ZrSi5C3Ge3 (P3m1)

This crystal was built from SnSi5C3Ge3 (P3m1; itself made from SiC by substitution) by replacing Sn by Zr.

We optimised the atoms and lattice with plane-wave PBEsol in GPAW, keeping the symmetry. For comparison we relaxed it with the machine-learned potential SevenNet-0.

Computing times, on virtual CPUs of a shared server
Method | k-points | One run
PBEsol (GPAW) | 10×10×2 | 1.8 min on 4 CPUs
r2SCAN (VASP) | 10×10×2 | not given
SevenNet-0 | n/a | 1 s on 1 CPU
One run is the wall time to compute the 12-atom cell from scratch, at fixed geometry with those k-points, plus any analysis of its bands, orbitals and charges, which differs between methods.

The density of states is a broadened average over interpolated bands, and can be 20% or more from the value at the Fermi level itself. The formation energy's elemental references include diamond-cubic C.

Property | PBEsol | SevenNet-0
Formation energy (eV/atom) | 0.225 | 0.095
Volume per atom (Å³) | 16.28 | 16.35
Bulk modulus (GPa) | n/a | 115
Density of states within 0.4 eV of E_F (states/eV per atom) | 0.22 | n/a

It has no band gap in PBEsol. The tight-binding model GFN1-xTB has no result, as it failed a test of convergence.

At 0 K, SevenNet-0 finds no imaginary vibration in a supercell of 48 atoms. In PBEsol it is unstable against its elements.

The crystal is trigonal (P3m1). Its primitive cell in POSCAR format:
ZrSi5C3Ge3
1.0
3.5165 0 0
-1.7583 3.0454 0
0 0 18.2398
C Si Ge Zr
3 5 3 1
Direct
0.3333 0.6667 0.4187
0.6667 0.3333 0.6837
0 0 0.5499
0.6667 0.3333 0.7877
0 0 0.6531
0.6667 0.3333 0.165
0.3333 0.6667 0.5189
0.3333 0.6667 0.9754
0.3333 0.6667 0.8465
0 0 0.231
0.6667 0.3333 0.0346
0 0 0.3819